Computed properties of CoCd3O4 (Pmmm)

This crystal was modelled from MgCd3O4 (Pmmm) by replacing Mg by Mn, then replacing Mn by Co.

How was it computed?
Structure relaxed by r2SCAN in our DFT code. Relaxed separately: PBEsol (our DFT code).

Computing times, on virtual CPUs of a shared AMD EPYC server
Method | k-points | One run
r2SCAN (our DFT code) | 6×6×5 | 73 s on 2 CPUs
PBEsol (our DFT code) | 6×6×5 | 87 s on 1 CPU
r2SCAN (our DFT code, second run) | 6×6×5 | 52 s on 2 CPUs
HSE06 (VASP) | 3×3×3 | not given
One run is the wall time to compute the 16-atom cell from scratch, at fixed geometry with those k-points, plus any analysis of its bands, orbitals and charges, which differs between methods.

r2SCAN often misses the gap of magnetic compounds like this one. The density of states is a broadened average over interpolated bands, and can be 20% or more from the value at the Fermi level itself. Bulk CoCd3O4 was computed with one antiparallel order, which can lower its symmetry. At its relaxed geometry under PBEsol, the parallel order ends about 15 meV per magnetic atom higher, and no other order was tried. A review of the runs doubts the band gap and density of states from r2SCAN (our DFT code), r2SCAN (our DFT code, second run) and PBEsol (our DFT code), as the run may have ended in a false, metastable or unconverged electronic or spin state.

What does the calculation predict?
Property | r2SCAN | PBEsol
Formation energy (eV/atom) | −1.137 | −0.849
Volume per atom (Å³) | 12.20 | 12.05
Density of states within 0.4 eV of E_F (states/eV per atom) | 0.30 | 0.53

It has no band gap in r2SCAN, and the states at the Fermi level are mainly Co d. Local-orbital LDA in the program CP2K has no result, as it didn't converge within the allowed steps. The hybrid HSE06 in our DFT code has no result, as its electronic state failed the program's own checks.

What is known of its stability?
At 0 K, r2SCAN finds it unstable, with imaginary vibration at the zone centre (down to 50i cm⁻¹).

Where are the atoms?
The crystal is orthorhombic (Pmmm). Its 16-atom cell in extended XYZ format, in Å:
16
Lattice="-3.2122 -4.6594 0 -3.2122 4.6594 0 0 0 -6.5195" pbc="T T T"
O -3.212 -2.33 0
O -3.212 -2.33 -3.26
O -4.818 0 -5.067
O -4.818 0 -1.452
O -3.212 2.33 0
O -3.212 2.33 -3.26
O -1.606 0 -5.067
O -1.606 0 -1.452
Co 0 0 0
Co -3.212 0 0
Cd 0 0 -3.26
Cd -1.606 -2.33 -4.94
Cd -1.606 -2.33 -1.579
Cd -3.212 0 -3.26
Cd -1.606 2.33 -4.94
Cd -1.606 2.33 -1.579